Relaxed structures: ZnO

The outermost plane of O on both faces of a (10-10) film of ZnO was replaced by S, Se or Te. The film has 12 atoms in its cell. They relaxed, at the in-plane lattice that an earlier step gave it.

A (10-10) film of ZnO, about 8 Å thick, relaxed in PBEsol (VASP):
12
Lattice="3.2318 0 0 0 5.2172 0 0 0 19.5423" pbc="T T F"
O 1.616 3.244 6.469
Zn 1.616 5.046 6.88
Zn 0 2.632 7.283
O 0 0.672 7.475
O 0 3.286 9.25
Zn 0 0.035 9.415
Zn 1.616 2.644 10.128
O 1.616 0.678 10.293
O 1.616 3.281 12.067
Zn 1.616 0.024 12.26
Zn 0 2.438 12.663
O 0 0.636 13.073

A (10-10) film of ZnO, about 8 Å thick, with S for the outermost O, relaxed in PBEsol (VASP):
12
Lattice="3.2318 0 0 0 5.2172 0 0 0 19.569" pbc="T T F"
S 1.616 3.196 5.813
Zn 1.616 5.168 6.768
Zn 0 2.648 7.302
O 0 0.673 7.565
O 0 3.24 9.213
Zn 0 5.209 9.436
Zn 1.616 2.6 10.133
O 1.616 0.632 10.356
O 1.616 3.282 12.004
Zn 1.616 0.04 12.267
Zn 0 2.559 12.801
S 0 0.587 13.756

A (10-10) film of ZnO, about 8 Å thick, with Se for the outermost O, relaxed in PBEsol (VASP):
12
Lattice="3.2318 0 0 0 5.2172 0 0 0 19.569" pbc="T T F"
Se 1.616 3.161 5.599
Zn 1.616 5.215 6.703
Zn 0 2.64 7.323
O 0 0.663 7.548
O 0 3.242 9.198
Zn 0 5.213 9.429
Zn 1.616 2.605 10.14
O 1.616 0.633 10.371
O 1.616 3.271 12.021
Zn 1.616 0.032 12.246
Zn 0 2.606 12.866
Se 0 0.552 13.97

A (10-10) film of ZnO, about 8 Å thick, with Te for the outermost O, relaxed in PBEsol (VASP):
12
Lattice="3.2318 0 0 0 5.2172 0 0 0 19.569" pbc="T T F"
Te 1.616 3.052 5.343
Zn 1.616 0.249 6.395
Zn 0 2.597 7.412
O 0 0.615 7.498
O 0 3.211 9.237
Zn 0 5.192 9.349
Zn 1.616 2.584 10.22
O 1.616 0.602 10.332
O 1.616 3.223 12.071
Zn 1.616 5.206 12.157
Zn 0 2.858 13.174
Te 0 0.443 14.226
